Relaxed structures: LaSnO

Films of LaSnO with (100) faces were cut to different thicknesses. Each has the bulk's composition, and bare surfaces. Indices refer to the conventional cell of the ordered crystal (P4/nmm). The in-plane lattice was held at the bulk's, and all atoms relaxed.

The (100) surface of LaSnO (P4/nmm), 4.0 Å film, relaxed in r2SCAN:
6
Lattice="4.0881 0 0 0 8.4204 0 0 0 15.0191" pbc="T T F"
O 2.044 8.168 6.524
Sn 0 3.548 6.77
La 0 7.176 6.778
La 2.044 1.245 8.241
Sn 2.044 4.872 8.249
O 0 0.253 8.495

The (100) surface of LaSnO (P4/nmm), 4.0 Å film, relaxed in PBEsol:
6
Lattice="4.0425 0 0 0 8.3189 0 0 0 15.0191" pbc="T T F"
O 2.021 8.082 6.527
Sn 0 3.488 6.771
La 0 7.085 6.774
La 2.021 1.234 8.245
Sn 2.021 4.831 8.248
O 0 0.237 8.492

The (100) surface of LaSnO (P4/nmm), 6.1 Å film, relaxed in r2SCAN:
9
Lattice="4.0881 0 0 0 8.4204 0 0 0 17.0381" pbc="T T F"
La 0 7.24 6.539
O 2.044 8.222 6.482
Sn 0 3.647 6.975
La 2.044 1.177 8.519
Sn 2.044 5.14 8.519
O 0 8.36 8.519
Sn 0 3.647 10.063
La 0 7.24 10.499
O 2.044 8.222 10.556

The (100) surface of LaSnO (P4/nmm), 6.1 Å film, relaxed in PBEsol:
9
Lattice="4.0425 0 0 0 8.3189 0 0 0 17.0381" pbc="T T F"
O 2.021 8.129 6.503
La 0 7.141 6.556
Sn 0 3.596 6.98
La 2.021 1.169 8.519
Sn 2.021 5.101 8.519
O 0 8.254 8.519
Sn 0 3.596 10.058
La 0 7.141 10.482
O 2.021 8.129 10.535

The (100) surface of LaSnO (P4/nmm), 8.1 Å film, relaxed in r2SCAN:
12
Lattice="4.0881 0 0 0 8.4204 0 0 0 19.0572" pbc="T T F"
O 2.044 8.11 6.445
La 0 7.115 6.595
Sn 0 3.699 7.144
La 2.044 1.134 8.383
O 0 8.334 8.494
Sn 2.044 5.101 8.715
Sn 0 3.32 10.342
O 2.044 0.086 10.564
La 0 7.287 10.674
Sn 2.044 4.722 11.913
La 2.044 1.305 12.463
O 0 0.31 12.612

The (100) surface of LaSnO (P4/nmm), 8.1 Å film, relaxed in PBEsol:
12
Lattice="4.0425 0 0 0 8.3189 0 0 0 19.0572" pbc="T T F"
O 2.021 8.009 6.471
La 0 7.011 6.623
Sn 0 3.639 7.151
La 2.021 1.122 8.392
O 0 8.227 8.503
Sn 2.021 5.059 8.743
Sn 0 3.26 10.314
O 2.021 0.092 10.554
La 0 7.197 10.666
Sn 2.021 4.68 11.906
La 2.021 1.308 12.435
O 0 0.31 12.586

The (100) surface of LaSnO (P4/nmm), 10.1 Å film, relaxed in r2SCAN:
15
Lattice="4.0881 0 0 0 8.4204 0 0 0 21.0762" pbc="T T F"
O 2.044 8.162 6.436
La 0 7.199 6.529
Sn 0 3.695 7
La 2.044 1.186 8.425
O 0 8.391 8.451
Sn 2.044 5.014 8.648
O 2.044 0.079 10.538
Sn 0 3.546 10.538
La 0 7.234 10.538
Sn 2.044 5.014 12.428
O 0 8.391 12.625
La 2.044 1.186 12.651
Sn 0 3.695 14.076
La 0 7.199 14.547
O 2.044 8.162 14.641

The (100) surface of LaSnO (P4/nmm), 10.1 Å film, relaxed in PBEsol:
15
Lattice="4.0425 0 0 0 8.3189 0 0 0 21.0762" pbc="T T F"
O 2.021 8.068 6.473
La 0 7.096 6.57
Sn 0 3.649 7.046
La 2.021 1.18 8.445
O 0 8.289 8.469
Sn 2.021 4.975 8.703
O 2.021 0.086 10.538
Sn 0 3.469 10.538
La 0 7.146 10.538
Sn 2.021 4.975 12.373
La 2.021 1.18 12.632
O 0 8.289 12.607
Sn 0 3.649 14.03
La 0 7.096 14.506
O 2.021 8.068 14.603
